Relaxed structures from a DFT study of interstitial Ar in GeTe (R3m)

They can include metastable forms and reference structures, such as a clean host or a free molecule. Learned potentials proposed many of the starting structures, and made any amorphous part.

A periodic cell (ArGe25Te25, charge -1, atomic moments summing to 0.6 μB), relaxed in r2SCAN+rVV10:
51
Lattice="0 0 -10.8076 10.4285 6.0209 -3.6025 0 -12.0418 -3.6025" pbc="T T T"
Te 10.21 -3.489 -16.767
Te 8.329 -7.143 -16.526
Ge 8.262 -4.903 -14.351
Ge 10.414 -1.208 -14.372
Te 4.165 -9.568 -13.129
Te 2.034 -6.064 -12.984
Te 6.175 -6.04 -12.954
Te 4.091 -2.45 -12.916
Te 8.384 -2.404 -12.881
Te 6.247 1.246 -12.931
Te 10.391 1.287 -12.939
Te 10.194 -6.116 -12.659
Ge 4.138 0.034 -11.173
Ar 1.804 -10.742 -11.087
Ge 8.395 0.049 -11.079
Ge 2.043 -3.56 -10.987
Ge 6.245 3.602 -11.02
Ge 6.162 -3.709 -10.943
Ge 10.268 -3.641 -10.884
Ge 4.027 -7.252 -10.725
Te 6.287 -1.164 -9.675
Te 2.041 -1.244 -9.554
Te 10.347 -1.155 -9.362
Te 8.368 2.462 -9.427
Te 8.223 -4.818 -9.325
Te 4.128 -4.73 -9.304
Te 6.094 -8.469 -9.208
Te 2.048 -8.207 -9.069
Ge 4.624 0.092 -7.827
Ge 10.386 -6.006 -7.402
Ge 8.214 -2.377 -7.41
Ge 8.337 4.815 -7.355
Ge 4.139 -9.6 -7.277
Ge 1.996 -6.047 -7.287
Ge 0 -2.312 -7.324
Ge 6.652 1.521 -7.346
Ge 6.178 -6.004 -7.249
Ge 10.398 1.175 -7.237
Ge 4.032 -2.506 -7.099
Te 1.966 -10.823 -5.714
Te 4.105 -7.137 -5.692
Te 6.21 -3.582 -5.721
Te 8.288 0.053 -5.706
Te 10.295 3.574 -5.656
Te 1.99 -3.529 -5.615
Te 4.032 -0.071 -5.154
Ge 1.928 -8.426 -3.803
Ge 4.07 -4.875 -3.703
Ge 6.146 -1.198 -3.695
Ge 8.334 2.481 -3.709
Ge 1.984 -1.24 -3.634

A periodic cell (ArGe25Te25, charge +1, atomic moments summing to 0.7 μB), relaxed in r2SCAN+rVV10:
51
Lattice="0 0 -10.8076 10.4285 6.0209 -3.6025 0 -12.0418 -3.6025" pbc="T T T"
Te 10.365 -3.674 -16.567
Ge 8.365 -4.829 -14.516
Ge 4.638 -4.573 -14.54
Ge 10.372 -1.261 -14.534
Te 10.297 1.266 -13.121
Te 6.299 -6.044 -12.995
Te 10.412 -5.996 -13.018
Te 4.189 -2.392 -13.001
Te 6.285 1.145 -13.022
Te 8.372 4.827 -13.015
Te 8.351 -2.427 -12.949
Te 1.932 -6.13 -12.768
Ge 4.148 -7.264 -10.96
Ge 2.064 -3.647 -10.958
Ge 6.262 -3.632 -10.959
Ge 10.333 3.58 -10.961
Ge 10.372 -3.638 -10.895
Ge 8.307 -0.068 -10.9
Ge 4.139 -0.003 -10.911
Ge 6.238 3.541 -10.914
Te 2.096 -8.607 -9.52
Te 4.246 -4.796 -9.506
Te 6.236 -8.433 -9.444
Te 8.349 -4.855 -9.407
Te 2.094 -1.253 -9.443
Te 6.239 -1.211 -9.411
Te 8.424 2.342 -9.358
Te 4.176 2.373 -9.402
Te 10.253 -1.325 -9.194
Ar 2.031 -6.076 -7.65
Ge 8.42 -2.384 -7.454
Ge 6.285 -6.075 -7.367
Ge 4.156 -2.395 -7.366
Ge 2.07 1.137 -7.375
Ge 6.214 1.162 -7.315
Ge 8.341 4.759 -7.305
Ge 10.257 1.14 -7.231
Te 2.086 -10.767 -5.755
Te 4.498 -7.453 -5.774
Te 6.178 -3.682 -5.752
Te 2.068 -3.254 -5.773
Te 8.278 -0.056 -5.753
Te 4.215 -0.012 -5.814
Te 10.42 3.602 -5.801
Ge 2.571 -5.764 -4.65
Ge 4.112 2.309 -3.757
Ge 8.297 2.394 -3.772
Ge 2.031 -1.215 -3.712
Ge 6.277 -1.213 -3.711
Ge 10.391 5.967 -3.713
Ge 1.965 -8.575 -3.63

A periodic cell (ArGe50Te50), relaxed in r2SCAN+rVV10:
101
Lattice="10.4285 -6.0209 -7.205 0 12.0418 -7.205 10.4285 6.0209 7.205" pbc="T T T"
Ge 8.328 7.156 -10.878
Ge 12.503 7.163 -10.918
Ge 10.406 3.548 -10.805
Te 12.502 9.546 -9.529
Te 10.421 -1.144 -9.351
Te 10.405 6.069 -9.423
Te 14.6 6.071 -9.421
Te 4.158 9.71 -9.363
Te 8.336 9.686 -9.402
Te 16.673 9.692 -9.401
Te 8.38 2.432 -9.302
Te 12.503 2.468 -9.331
Te 6.264 6.049 -9.346
Ge 10.395 1.135 -7.261
Ge 8.316 4.74 -7.261
Ge 12.506 4.678 -7.3
Ge 10.367 8.35 -7.254
Ge 14.643 8.352 -7.256
Ge 2.08 8.41 -7.169
Ge 6.232 8.358 -7.244
Ge 4.123 12.008 -7.222
Te 10.398 -3.56 -5.786
Te 8.308 0.062 -5.768
Te 12.506 0.061 -5.773
Te 6.253 3.681 -5.768
Te 10.432 3.665 -5.786
Te 14.576 3.662 -5.788
Te 8.305 7.238 -5.787
Te 16.702 7.236 -5.789
Te 12.505 7.321 -5.751
Te 10.096 10.702 -5.754
Te 14.92 10.699 -5.751
Te 6.213 10.895 -5.79
Te 18.793 10.892 -5.79
Te 4.176 7.277 -5.741
Te 2.073 10.91 -5.741
Ge 12.508 11.641 -4.719
Ge 8.263 2.375 -3.754
Ge 16.751 2.373 -3.756
Ge 6.251 -1.281 -3.661
Ge 10.425 -1.251 -3.699
Ge 14.579 -1.249 -3.699
Ge 12.505 2.339 -3.731
Ge 10.407 5.919 -3.664
Ge 14.604 5.916 -3.666
Ge 12.506 9.252 -3.651
Ge 8.311 9.598 -3.705
Ge 16.699 9.591 -3.699
Ge 6.247 13.184 -3.669
Ge 4.136 2.373 -3.623
Ge 2.073 5.938 -3.632
Ge 6.238 5.997 -3.61
Ge 18.763 5.995 -3.609
Ge 4.17 9.571 -3.6
Ge 10.438 13.223 -3.425
Ge 14.577 13.229 -3.435
Te 10.305 1.319 -2.323
Te 14.703 1.319 -2.33
Te 6.235 1.267 -2.182
Te 18.775 1.271 -2.182
Te 8.327 4.888 -2.172
Te 12.506 4.862 -2.191
Te 16.68 4.885 -2.168
Te 10.387 8.478 -2.202
Te 14.621 8.474 -2.201
Te 10.422 15.73 -2.16
Te 2.076 1.336 -2.124
Te 4.156 4.876 -2.147
Te 6.201 8.458 -2.101
Te 8.309 12.073 -2.138
Te 12.508 12.18 -1.793
Ar 12.509 0.093 -0.457
Ge 8.245 -0.039 -0.133
Ge 16.765 -0.04 -0.13
Ge 2.077 3.55 -0.057
Ge 4.188 7.157 -0.063
Ge 8.315 7.202 -0.056
Ge 12.506 7.18 -0.057
Ge 16.691 7.19 -0.052
Ge 6.265 10.762 -0.057
Ge 6.292 3.531 -0.05
Ge 18.716 3.531 -0.035
Ge 10.448 3.612 -0.033
Ge 14.547 3.606 -0.02
Ge 10.44 10.799 -0.017
Ge 14.577 10.795 -0.013
Ge 8.345 14.377 -0.038
Ge 10.452 18.024 -0.02
Te 4.184 2.461 1.417
Te 8.375 2.455 1.434
Te 16.628 2.453 1.443
Te 6.271 6.084 1.43
Te 10.418 6.122 1.414
Te 14.588 6.117 1.419
Te 8.33 9.704 1.434
Te 12.493 2.712 1.547
Te 12.503 9.693 1.466
Te 10.408 13.3 1.462
Ge 8.331 4.744 3.539
Ge 12.505 4.78 3.52
Ge 10.444 8.396 3.58

A periodic cell (ArGe50Te50, charge +2), relaxed in r2SCAN+rVV10:
101
Lattice="10.4285 -6.0209 -7.205 0 12.0418 -7.205 10.4285 6.0209 7.205" pbc="T T T"
Ge 12.552 7.148 -10.901
Ge 8.534 7.205 -10.899
Ge 10.423 3.557 -10.831
Te 12.53 9.544 -9.574
Te 10.384 -1.169 -9.36
Te 12.496 2.427 -9.375
Te 14.589 6.027 -9.378
Te 6.423 6.071 -9.393
Te 10.471 6.07 -9.369
Te 8.411 9.723 -9.405
Te 16.674 9.707 -9.381
Te 4.277 9.851 -9.36
Te 8.379 2.439 -9.331
Ge 14.554 8.23 -7.362
Ge 8.537 -2.355 -7.319
Ge 10.46 1.184 -7.27
Ge 12.524 4.733 -7.254
Ge 8.393 4.754 -7.251
Ge 6.274 8.392 -7.189
Ge 10.4 8.43 -7.203
Ge 8.373 11.937 -7.178
Ge 16.719 11.948 -7.25
Te 10.453 -3.575 -5.834
Te 8.348 0.074 -5.813
Te 12.534 0.078 -5.787
Te 10.43 3.648 -5.772
Te 6.235 3.681 -5.843
Te 14.592 3.662 -5.762
Te 8.344 7.248 -5.757
Te 12.493 7.234 -5.815
Te 16.667 7.233 -5.831
Te 2.094 10.824 -5.848
Te 18.817 10.875 -5.803
Te 4.187 7.26 -5.746
Te 14.799 10.663 -5.652
Te 6.233 10.892 -5.735
Te 10.284 10.812 -5.562
Ge 13.475 12.626 -4.502
Ge 10.456 -1.237 -3.742
Ge 14.624 -1.223 -3.687
Ge 6.402 -1.079 -3.654
Ge 8.329 2.443 -3.744
Ge 12.539 2.355 -3.694
Ge 16.735 2.407 -3.726
Ge 14.606 5.976 -3.654
Ge 12.427 9.443 -3.652
Ge 8.404 9.597 -3.736
Ge 16.665 9.561 -3.693
Ge 10.186 13.15 -3.657
Ge 4.183 2.376 -3.647
Ge 2.085 5.966 -3.627
Ge 6.21 6.026 -3.617
Ge 10.44 5.966 -3.611
Ge 18.746 6.012 -3.602
Ge 4.19 9.502 -3.633
Ge 6.214 13.192 -3.622
Ge 15.4 13.747 -3.578
Te 10.334 1.316 -2.322
Te 14.71 1.315 -2.295
Te 6.286 1.312 -2.184
Te 18.76 1.259 -2.182
Te 4.15 4.873 -2.166
Te 8.348 4.876 -2.158
Te 12.534 4.856 -2.169
Te 16.658 4.871 -2.174
Te 14.596 8.483 -2.181
Te 12.281 11.963 -2.248
Te 10.391 15.686 -2.181
Te 2.099 1.328 -2.149
Te 6.212 8.438 -2.135
Te 10.379 8.433 -2.148
Te 8.238 12.049 -2.128
Ar 12.504 0.019 -0.41
Ge 10.229 3.612 -0.168
Ge 2.133 3.607 -0.051
Ge 4.211 7.213 -0.075
Ge 12.511 7.173 -0.065
Ge 16.688 7.21 -0.1
Ge 6.253 10.749 -0.055
Ge 14.58 10.784 -0.088
Ge 8.353 14.388 -0.062
Ge 4.203 0.021 0.005
Ge 6.239 3.604 -0.031
Ge 14.573 3.639 -0.018
Ge 8.336 7.216 -0.042
Ge 10.43 10.776 -0.031
Ge 12.512 14.403 -0.019
Te 4.178 2.472 1.439
Te 8.303 2.469 1.412
Te 16.704 2.483 1.426
Te 6.263 6.093 1.424
Te 10.412 6.084 1.413
Te 14.601 6.113 1.412
Te 8.356 9.7 1.421
Te 12.513 9.677 1.414
Te 10.422 13.29 1.437
Te 12.426 2.74 1.535
Ge 8.343 4.785 3.559
Ge 12.483 4.816 3.579
Ge 10.445 8.363 3.571
Ge 10.446 5.927 7.072

A periodic cell (ArGe50Te50, charge -2), relaxed in r2SCAN+rVV10:
101
Lattice="10.4285 -6.0209 -7.205 0 12.0418 -7.205 10.4285 6.0209 7.205" pbc="T T T"
Ar 12.539 7.272 -11.147
Ge 10.424 3.618 -10.763
Ge 8.392 7.057 -10.742
Te 8.344 2.449 -9.36
Te 8.37 9.629 -9.437
Te 4.194 9.666 -9.436
Te 10.443 -1.137 -9.338
Te 12.53 2.503 -9.326
Te 6.214 6.039 -9.35
Te 10.309 5.988 -9.113
Te 12.484 9.846 -9.137
Te 16.499 9.765 -9.068
Te 14.618 5.948 -8.89
Ge 8.446 4.788 -7.306
Ge 16.607 4.767 -7.254
Ge 6.232 8.277 -7.313
Ge 10.443 1.169 -7.195
Ge 4.162 4.782 -7.169
Ge 12.6 4.77 -7.212
Ge 10.417 8.336 -7.209
Ge 14.607 8.291 -7.173
Ge 12.514 11.96 -7.247
Ge 16.696 11.972 -7.162
Te 2.159 10.785 -5.99
Te 6.353 10.928 -6.024
Te 10.336 -3.538 -5.917
Te 12.524 0.043 -5.754
Te 8.343 0.077 -5.76
Te 10.406 10.907 -5.764
Te 18.809 10.879 -5.751
Te 14.608 3.638 -5.665
Te 6.196 3.67 -5.693
Te 10.402 3.665 -5.7
Te 12.47 7.246 -5.701
Te 16.708 7.238 -5.67
Te 4.184 7.313 -5.736
Te 8.297 7.274 -5.747
Te 14.59 10.89 -5.707
Ge 5.292 12.753 -4.202
Ge 8.414 2.413 -3.783
Ge 6.296 -1.327 -3.727
Ge 16.722 2.309 -3.669
Ge 4.163 2.41 -3.743
Ge 12.577 2.356 -3.71
Ge 18.759 5.923 -3.656
Ge 2.067 5.991 -3.657
Ge 6.243 5.971 -3.715
Ge 10.463 5.979 -3.704
Ge 14.632 5.974 -3.654
Ge 14.6 13.123 -3.709
Ge 7.468 13.937 -3.686
Ge 10.506 -1.278 -3.629
Ge 16.674 9.537 -3.628
Ge 8.336 9.583 -3.622
Ge 12.512 9.558 -3.629
Ge 14.523 -1.212 -3.474
Ge 4.164 9.725 -3.493
Ge 10.465 13.14 -3.538
Te 6.249 1.302 -2.287
Te 2.067 1.282 -2.176
Te 10.464 1.282 -2.238
Te 4.139 4.922 -2.196
Te 8.345 4.93 -2.231
Te 12.524 4.901 -2.183
Te 16.689 4.884 -2.17
Te 10.411 8.487 -2.162
Te 12.549 12.017 -2.178
Te 18.741 1.235 -2.125
Te 14.605 1.3 -2.142
Te 6.243 8.493 -2.145
Te 14.595 8.478 -2.145
Te 10.497 15.645 -2.07
Te 8.434 12.013 -1.981
Ge 6.266 3.566 -0.491
Ge 8.494 -0.087 -0.283
Ge 4.199 -0.044 -0.344
Ge 1.972 3.52 -0.203
Ge 18.731 3.496 -0.208
Ge 10.583 3.604 -0.222
Ge 12.53 14.394 -0.079
Ge 14.593 3.576 0.024
Ge 4.21 7.147 0
Ge 8.311 7.183 0.019
Ge 12.45 7.176 0.006
Ge 16.69 7.204 0.006
Ge 10.379 10.794 0.049
Ge 8.37 14.361 0.049
Te 8.334 2.469 0.902
Te 4.304 2.529 1.141
Te 6.268 6.032 1.448
Te 12.487 2.546 1.472
Te 16.69 2.506 1.469
Te 10.395 6.046 1.468
Te 14.575 6.109 1.467
Te 12.485 9.706 1.513
Te 10.462 13.316 1.492
Te 8.378 9.656 1.574
Ge 12.503 4.742 3.541
Ge 10.338 8.373 3.544
Ge 8.264 4.357 3.719
Ge 10.458 5.936 7.087

A periodic cell (ArGe50Te50, charge -1, atomic moments summing to 0.6 μB), relaxed in r2SCAN+rVV10:
101
Lattice="10.4285 -6.0209 -7.205 0 12.0418 -7.205 10.4285 6.0209 7.205" pbc="T T T"
Ar 12.311 7.275 -11.111
Ge 10.392 3.586 -10.772
Ge 8.398 7.069 -10.727
Te 10.423 -1.143 -9.359
Te 8.323 2.418 -9.376
Te 6.218 6.009 -9.383
Te 4.18 9.646 -9.432
Te 8.385 9.668 -9.366
Te 12.475 2.442 -9.309
Te 16.687 9.704 -9.329
Te 12.542 9.86 -9.155
Te 10.259 5.928 -9.07
Te 14.562 5.918 -8.842
Ge 8.41 4.746 -7.272
Ge 6.244 8.256 -7.31
Ge 12.545 11.967 -7.262
Ge 6.252 1.184 -7.187
Ge 10.429 1.172 -7.185
Ge 12.535 4.739 -7.204
Ge 4.186 4.76 -7.185
Ge 10.414 8.305 -7.239
Ge 14.606 8.289 -7.221
Ge 16.688 12.001 -7.175
Te 6.361 10.845 -6.077
Te 10.288 -3.508 -5.951
Te 2.081 10.793 -6.039
Te 12.506 0.029 -5.767
Te 4.151 7.307 -5.757
Te 10.433 10.871 -5.782
Te 18.785 10.891 -5.759
Te 8.32 0.052 -5.749
Te 6.174 3.634 -5.668
Te 10.368 3.635 -5.669
Te 14.602 3.63 -5.69
Te 8.304 7.243 -5.746
Te 12.49 7.232 -5.733
Te 16.701 7.232 -5.709
Te 14.611 10.889 -5.734
Ge 4.697 12.235 -4.311
Ge 4.207 2.393 -3.681
Ge 8.398 2.407 -3.708
Ge 12.565 2.359 -3.671
Ge 16.681 2.371 -3.681
Ge 6.259 5.938 -3.679
Ge 18.753 5.933 -3.681
Ge 10.44 5.964 -3.673
Ge 14.592 5.962 -3.677
Ge 8.345 9.561 -3.685
Ge 10.491 13.136 -3.662
Ge 14.608 13.109 -3.728
Ge 6.797 13.512 -3.719
Ge 6.305 -1.267 -3.645
Ge 10.519 -1.25 -3.579
Ge 14.551 -1.24 -3.576
Ge 2.086 5.963 -3.636
Ge 16.67 9.523 -3.647
Ge 12.516 9.56 -3.641
Ge 4.15 9.554 -3.505
Te 2.077 1.272 -2.18
Te 6.27 1.283 -2.195
Te 10.449 1.286 -2.183
Te 14.62 1.274 -2.154
Te 18.74 1.266 -2.171
Te 4.155 4.889 -2.159
Te 8.332 4.89 -2.181
Te 12.498 4.878 -2.16
Te 16.666 4.883 -2.201
Te 10.401 8.48 -2.185
Te 14.584 8.459 -2.158
Te 12.532 12.021 -2.213
Te 10.403 15.677 -2.188
Te 6.267 8.461 -2.15
Te 8.389 12.077 -2.114
Ge 4.133 -0.08 -0.389
Ge 8.493 -0.03 -0.183
Ge 1.984 3.531 -0.192
Ge 6.324 3.572 -0.193
Ge 18.706 3.608 -0.162
Ge 10.546 3.614 -0.114
Ge 6.206 10.786 -0.059
Ge 12.5 14.395 -0.113
Ge 14.614 3.571 0.002
Ge 4.171 7.156 -0.014
Ge 8.332 7.204 0.006
Ge 12.518 7.181 -0.005
Ge 10.413 10.787 0.028
Ge 8.347 14.382 0.002
Te 4.207 2.492 1.224
Te 8.389 2.502 1.354
Te 6.258 6.064 1.437
Te 10.421 6.081 1.445
Te 10.43 13.308 1.447
Te 16.695 2.485 1.453
Te 12.516 2.553 1.478
Te 14.588 6.083 1.467
Te 8.394 9.651 1.547
Te 12.493 9.689 1.476
Ge 12.503 4.738 3.532
Ge 10.369 8.41 3.519
Ge 8.351 4.807 3.562
Ge 10.396 5.96 7.04

A periodic cell (ArGe50Te50, charge +1, atomic moments summing to 0.7 μB), relaxed in r2SCAN+rVV10:
101
Lattice="10.4285 -6.0209 -7.205 0 12.0418 -7.205 10.4285 6.0209 7.205" pbc="T T T"
Ge 12.533 7.105 -10.939
Ge 8.449 7.195 -10.887
Ge 10.417 3.554 -10.802
Te 12.518 9.493 -9.611
Te 14.58 6.018 -9.402
Te 6.318 6.061 -9.418
Te 10.434 6.076 -9.381
Te 4.199 9.711 -9.419
Te 8.38 9.694 -9.398
Te 16.669 9.673 -9.399
Te 10.389 -1.162 -9.332
Te 8.382 2.432 -9.309
Te 12.488 2.443 -9.335
Ge 8.451 -2.413 -7.277
Ge 10.428 1.173 -7.261
Ge 8.36 4.755 -7.256
Ge 14.613 8.301 -7.311
Ge 12.511 4.778 -7.242
Ge 6.244 8.378 -7.223
Ge 10.388 8.452 -7.179
Ge 8.333 11.955 -7.168
Te 10.425 -3.574 -5.82
Te 8.323 0.061 -5.784
Te 12.507 0.058 -5.783
Te 6.244 3.677 -5.801
Te 10.412 3.67 -5.775
Te 14.556 3.661 -5.759
Te 4.161 7.248 -5.765
Te 16.686 7.223 -5.809
Te 8.309 7.252 -5.766
Te 12.498 7.31 -5.769
Te 14.966 10.682 -5.76
Te 2.076 10.824 -5.824
Te 6.195 10.875 -5.753
Te 18.842 10.875 -5.806
Te 10.203 10.81 -5.53
Ge 13.038 12.263 -4.642
Ge 10.443 -1.26 -3.739
Ge 6.341 -1.192 -3.658
Ge 14.616 -1.249 -3.703
Ge 8.306 2.42 -3.733
Ge 12.522 2.356 -3.694
Ge 16.725 2.397 -3.717
Ge 14.592 5.978 -3.668
Ge 8.371 9.573 -3.686
Ge 16.67 9.56 -3.693
Ge 15.071 13.498 -3.687
Ge 4.171 2.366 -3.622
Ge 2.078 5.972 -3.591
Ge 6.226 6.005 -3.611
Ge 10.429 5.978 -3.644
Ge 18.76 5.999 -3.599
Ge 4.17 9.527 -3.613
Ge 12.451 9.527 -3.555
Ge 6.226 13.162 -3.643
Ge 10.306 13.118 -3.477
Te 10.323 1.308 -2.305
Te 14.671 1.297 -2.28
Te 2.087 1.304 -2.153
Te 6.266 1.264 -2.176
Te 18.767 1.257 -2.192
Te 8.326 4.887 -2.181
Te 12.502 4.872 -2.192
Te 16.653 4.887 -2.182
Te 14.598 8.488 -2.177
Te 10.41 15.691 -2.181
Te 4.146 4.873 -2.142
Te 6.181 8.431 -2.119
Te 10.375 8.453 -2.129
Te 8.233 12.029 -2.095
Te 12.332 12.01 -1.912
Ar 12.46 -0.09 -0.43
Ge 16.813 -0.07 -0.121
Ge 2.124 3.576 -0.068
Ge 10.327 3.622 -0.122
Ge 14.601 3.658 -0.076
Ge 4.192 7.184 -0.06
Ge 16.697 7.217 -0.072
Ge 4.158 -0.02 -0.027
Ge 6.28 3.56 -0.036
Ge 8.315 7.221 -0.032
Ge 12.514 7.183 -0.05
Ge 6.253 10.743 -0.027
Ge 10.445 10.773 -0.008
Ge 14.565 10.777 -0.046
Ge 8.359 14.38 -0.049
Ge 12.497 14.368 -0.014
Te 4.181 2.44 1.417
Te 8.34 2.464 1.445
Te 16.633 2.453 1.441
Te 12.472 2.739 1.403
Te 6.249 6.076 1.439
Te 10.402 6.101 1.414
Te 14.605 6.119 1.425
Te 8.305 9.68 1.465
Te 12.505 9.67 1.459
Te 10.404 13.278 1.461
Ge 8.344 4.747 3.546
Ge 12.493 4.772 3.499
Ge 10.446 8.379 3.571
Ge 10.471 5.936 7.097

A periodic cell (ArGe50Te50), relaxed in r2SCAN+rVV10:
101
Lattice="10.4285 -6.0209 -7.205 0 12.0418 -7.205 10.4285 6.0209 7.205" pbc="T T T"
Ge 8.323 7.223 -10.866
Ge 12.503 7.182 -10.917
Ge 10.405 3.604 -10.827
Te 12.504 9.526 -9.493
Te 6.252 6.013 -9.379
Te 10.401 6.016 -9.411
Te 14.603 6.013 -9.407
Te 8.336 9.643 -9.402
Te 16.673 9.644 -9.404
Te 10.423 -1.185 -9.344
Te 8.378 2.383 -9.335
Te 12.502 2.439 -9.327
Te 4.155 9.703 -9.339
Ge 10.401 1.184 -7.264
Ge 12.506 4.697 -7.282
Ge 8.311 4.791 -7.271
Ge 10.344 8.372 -7.281
Ge 14.662 8.372 -7.286
Ge 6.227 8.419 -7.239
Te 10.411 -3.59 -5.767
Te 8.317 0.003 -5.778
Te 12.503 0.009 -5.783
Te 6.237 3.626 -5.797
Te 10.42 3.612 -5.797
Te 14.591 3.612 -5.798
Te 4.165 7.234 -5.753
Te 8.288 7.181 -5.782
Te 16.716 7.181 -5.783
Te 12.504 7.276 -5.769
Te 10.094 10.67 -5.784
Te 14.919 10.67 -5.789
Te 6.197 10.844 -5.79
Te 18.811 10.846 -5.79
Te 2.077 10.868 -5.739
Ge 12.509 11.566 -4.678
Ge 10.433 -1.203 -3.684
Ge 14.575 -1.202 -3.683
Ge 8.261 2.429 -3.734
Ge 12.505 2.387 -3.707
Ge 16.75 2.426 -3.735
Ge 10.393 5.942 -3.651
Ge 14.615 5.941 -3.652
Ge 12.506 9.164 -3.69
Ge 8.309 9.647 -3.718
Ge 16.698 9.646 -3.719
Ge 6.254 13.242 -3.656
Ge 6.245 -1.196 -3.639
Ge 4.118 2.429 -3.611
Ge 2.074 6.006 -3.589
Ge 6.238 6.034 -3.616
Ge 18.768 6.036 -3.618
Ge 4.171 9.621 -3.621
Ge 10.417 13.319 -3.478
Ge 14.589 13.32 -3.477
Te 10.282 1.28 -2.334
Te 14.727 1.28 -2.332
Te 6.22 1.225 -2.194
Te 18.791 1.224 -2.196
Te 8.32 4.819 -2.175
Te 12.504 4.789 -2.188
Te 16.687 4.818 -2.18
Te 10.394 8.404 -2.218
Te 14.615 8.401 -2.216
Te 8.328 12.035 -2.17
Te 2.076 1.288 -2.111
Te 4.155 4.835 -2.138
Te 6.198 8.405 -2.129
Te 10.423 15.723 -2.137
Te 12.504 12.172 -1.853
Ar 12.507 0.088 -0.451
Ge 8.241 0.031 -0.102
Ge 16.77 0.035 -0.104
Ge 2.077 3.6 -0.063
Ge 4.177 7.203 -0.06
Ge 6.271 10.81 -0.065
Ge 0.039 0.026 -0.014
Ge 4.112 0.028 -0.016
Ge 6.277 3.587 -0.016
Ge 10.465 3.645 0.009
Ge 14.537 3.647 0.009
Ge 18.73 3.589 -0.015
Ge 8.303 7.226 -0.044
Ge 12.503 7.241 -0.029
Ge 16.707 7.226 -0.042
Ge 10.43 10.861 -0.022
Ge 14.58 10.861 -0.023
Ge 8.353 14.438 -0.032
Ge 12.504 14.454 0.001
Te 4.17 2.43 1.438
Te 8.365 2.401 1.446
Te 16.64 2.402 1.447
Te 6.264 6.022 1.423
Te 10.411 6.075 1.431
Te 14.597 6.076 1.431
Te 8.347 9.644 1.409
Te 12.504 9.655 1.446
Te 10.416 13.254 1.456
Te 12.502 2.663 1.606
Ge 12.504 4.807 3.498
Ge 8.334 4.825 3.563
Ge 10.462 8.451 3.592

A periodic cell (ArGe50Te50, charge +2), relaxed in r2SCAN+rVV10:
101
Lattice="10.4285 -6.0209 -7.205 0 12.0418 -7.205 10.4285 6.0209 7.205" pbc="T T T"
Ge 12.544 7.182 -10.921
Ge 8.525 7.251 -10.867
Ge 10.43 3.603 -10.844
Te 12.529 9.511 -9.517
Te 10.412 -1.21 -9.372
Te 12.512 2.394 -9.376
Te 6.431 6.011 -9.38
Te 10.477 6.006 -9.382
Te 14.599 6.003 -9.377
Te 8.396 9.663 -9.402
Te 16.673 9.657 -9.379
Te 4.243 9.801 -9.37
Te 8.394 2.387 -9.344
Ge 14.546 8.242 -7.366
Ge 8.526 -2.295 -7.319
Ge 10.464 1.231 -7.275
Ge 8.387 4.812 -7.219
Ge 12.522 4.784 -7.233
Ge 6.272 8.451 -7.201
Ge 10.389 8.492 -7.193
Ge 8.362 11.992 -7.195
Ge 16.725 11.987 -7.238
Te 10.462 -3.604 -5.82
Te 8.359 0.027 -5.817
Te 12.53 0.017 -5.792
Te 6.225 3.633 -5.832
Te 10.432 3.599 -5.777
Te 14.607 3.612 -5.773
Te 4.172 7.227 -5.769
Te 8.328 7.213 -5.753
Te 12.493 7.197 -5.803
Te 16.686 7.191 -5.803
Te 2.094 10.811 -5.835
Te 6.229 10.847 -5.753
Te 18.819 10.82 -5.791
Te 14.784 10.614 -5.677
Te 10.286 10.769 -5.59
Ge 13.504 12.618 -4.516
Ge 10.452 -1.202 -3.716
Ge 14.603 -1.178 -3.675
Ge 6.373 -1.036 -3.655
Ge 12.524 2.409 -3.68
Ge 16.724 2.434 -3.694
Ge 8.31 2.477 -3.718
Ge 16.685 9.607 -3.69
Ge 8.394 9.662 -3.741
Ge 10.229 13.248 -3.652
Ge 4.161 2.429 -3.634
Ge 2.107 6.04 -3.645
Ge 10.428 5.999 -3.62
Ge 14.611 6.019 -3.643
Ge 6.218 6.072 -3.635
Ge 18.759 6.057 -3.623
Ge 12.432 9.451 -3.65
Ge 4.191 9.558 -3.641
Ge 6.234 13.254 -3.614
Ge 15.421 13.732 -3.568
Te 10.313 1.283 -2.33
Te 14.713 1.272 -2.296
Te 12.319 11.934 -2.261
Te 18.768 1.196 -2.179
Te 6.265 1.267 -2.173
Te 4.158 4.828 -2.171
Te 8.33 4.826 -2.173
Te 12.53 4.799 -2.177
Te 16.674 4.824 -2.178
Te 10.386 8.38 -2.163
Te 14.598 8.423 -2.181
Te 8.28 12.024 -2.161
Te 10.414 15.664 -2.172
Te 2.085 1.278 -2.134
Te 6.211 8.401 -2.144
Ar 12.494 0.022 -0.413
Ge 10.252 3.64 -0.161
Ge 2.119 3.644 -0.065
Ge 12.51 7.231 -0.054
Ge 16.685 7.24 -0.09
Ge 4.203 7.251 -0.072
Ge 14.591 10.831 -0.062
Ge 8.349 14.442 -0.052
Ge 12.514 14.459 -0.068
Ge 4.19 0.067 -0.017
Ge 6.234 3.657 -0.029
Ge 14.568 3.673 -0.024
Ge 8.312 7.245 -0.037
Ge 6.252 10.805 -0.031
Ge 10.399 10.827 -0.008
Te 4.166 2.436 1.434
Te 8.31 2.414 1.401
Te 16.726 2.433 1.404
Te 6.259 6.038 1.432
Te 10.399 6.032 1.389
Te 14.61 6.066 1.419
Te 8.362 9.644 1.423
Te 12.511 9.629 1.416
Te 10.429 13.248 1.415
Te 12.41 2.7 1.557
Ge 12.472 4.858 3.534
Ge 8.342 4.832 3.56
Ge 10.438 8.415 3.577
Ge 10.451 6.002 7.103
